Relaxed structures: RuRh2Co3

The amount of Ni in RuRh2Co3 was varied, by putting it in place of one Co atom (next to 9 Co and 3 Ru) in cells of 24 and 12 atoms. In each cell the atoms and the lattice relaxed.

Ni substituting for Co (next to 9 Co and 3 Ru) in RuRh2Co3 (P3m1), 8.33% Ni, spin-polarized, relaxed in PBE (VASP):
{"group": "P3m1", "cell": {"a": 5.296, "c": 12.476}, "sites": [["Co", "1a", 0, 0, 0.0712], ["Co", "1c", "2/3", "1/3", 0.9159], ["Co", "3d", 0, 0.5, 0.0703], ["Co", "3d", 0.0033, 0.5017, 0.7595], ["Co", "3d", 0.1672, 0.3345, 0.9167], ["Ni", "1a", 0, 0, 0.76], ["Rh", "1a", 0, 0, 0.4206], ["Rh", "1c", "2/3", "1/3", 0.2377], ["Rh", "3d", 0.1667, 0.3335, 0.237], ["Rh", "3d", 0.5, 0, 0.4211], ["Ru", "1c", "2/3", "1/3", 0.5964], ["Ru", "3d", 0.1664, 0.3328, 0.5949]]}

Ni substituting for Co (next to 9 Co and 3 Ru) in RuRh2Co3 (P3m1), 16.7% Ni, spin-polarized, relaxed in PBE (VASP):
12
Lattice="2.6502 0 0 -1.3251 2.2951 0 0 0 24.9264" pbc="T T T"
Co 1.325 0.765 0.875
Rh 0 0 2.951
Rh 1.325 0.765 5.241
Ru 0 0 7.398
Ni 1.325 0.765 9.474
Co 0 0 11.443
Co 1.325 0.765 13.345
Rh 0 0 15.43
Rh 1.325 0.765 17.717
Ru 0 0 19.889
Co 1.325 0.765 21.923
Co 0 0 23.875
